Relaxed structures: MgAgSb

In strained MgAgSb, one Sb atom in 8 was replaced by S, Se or Te. All runs used one cell of 24 atoms, in which the atoms and the lattice normal to the strained plane relaxed.

S substituting for Sb in MgAgSb (I-4m2), under +1.2% of biaxial strain in the (001) plane, 1 in 8, relaxed in PBEsol (VASP):
24
Lattice="4.5552 4.6076 -6.2299 -4.7062 -4.6538 -6.3705 -4.5552 4.6538 6.2629" pbc="T T T"
Ag -0.234 2.289 -7.873
Sb -0.108 -0.021 -6.325
Mg 2.106 2.201 -6.316
Mg -2.615 2.535 -6.299
S -4.345 4.624 -6.114
Ag -2.44 0.061 -4.834
Ag 2.4 4.582 -4.829
Ag -2.085 4.674 -4.531
Mg -4.594 4.66 -3.313
Sb -2.415 -2.225 -3.168
Mg -0.142 -0.05 -3.183
Mg -4.726 0.003 -3.221
Sb -2.308 2.283 -3.138
Mg 0.195 4.489 -3.092
Sb 2.242 6.882 -3.136
Ag -4.702 2.348 -1.669
Ag -0.114 6.843 -1.633
Ag -0.032 2.188 -1.495
Sb -4.539 0.008 -0.089
Mg -6.995 2.247 -0.02
Mg -2.445 2.394 -0.045
Sb -0.044 4.593 0.006
Ag -2.362 4.62 1.582
Sb -2.274 6.94 3.125

Se substituting for Sb in MgAgSb (I-4m2), under +1.2% of biaxial strain in the (001) plane, 1 in 8, relaxed in PBEsol (VASP):
{"group": "I-4m2", "cell": {"a": 9.261, "c": 12.668}, "sites": [["Ag", "8i", 0, 0.2486, 0.6262], ["Ag", "8i", 0, 0.2535, 0.1249], ["Mg", "2c", 0, 0.5, 0.25], ["Mg", "2d", 0, 0.5, 0.75], ["Mg", "4e", 0, 0, 0.247], ["Mg", "8g", 0.2482, 0.2482, 0.5], ["Sb", "2b", 0, 0, 0.5], ["Sb", "4f", 0, 0.5, 0.5022], ["Sb", "8h", 0.2495, 0.2505, 0.25], ["Se", "2a", 0, 0, 0]]}

Te substituting for Sb in MgAgSb (I-4m2), under +1.2% of biaxial strain in the (001) plane, 1 in 8, relaxed in PBEsol (VASP):
{"group": "I-4m2", "cell": {"a": 9.261, "c": 12.831}, "sites": [["Ag", "8i", 0, 0.2508, 0.6258], ["Ag", "8i", 0, 0.2549, 0.127], ["Mg", "2c", 0, 0.5, 0.25], ["Mg", "2d", 0, 0.5, 0.75], ["Mg", "4e", 0, 0, 0.2539], ["Mg", "8g", 0.2454, 0.2454, 0.5], ["Sb", "2b", 0, 0, 0.5], ["Sb", "4f", 0, 0.5, 0.501], ["Sb", "8h", 0.2497, 0.2503, 0.75], ["Te", "2a", 0, 0, 0]]}
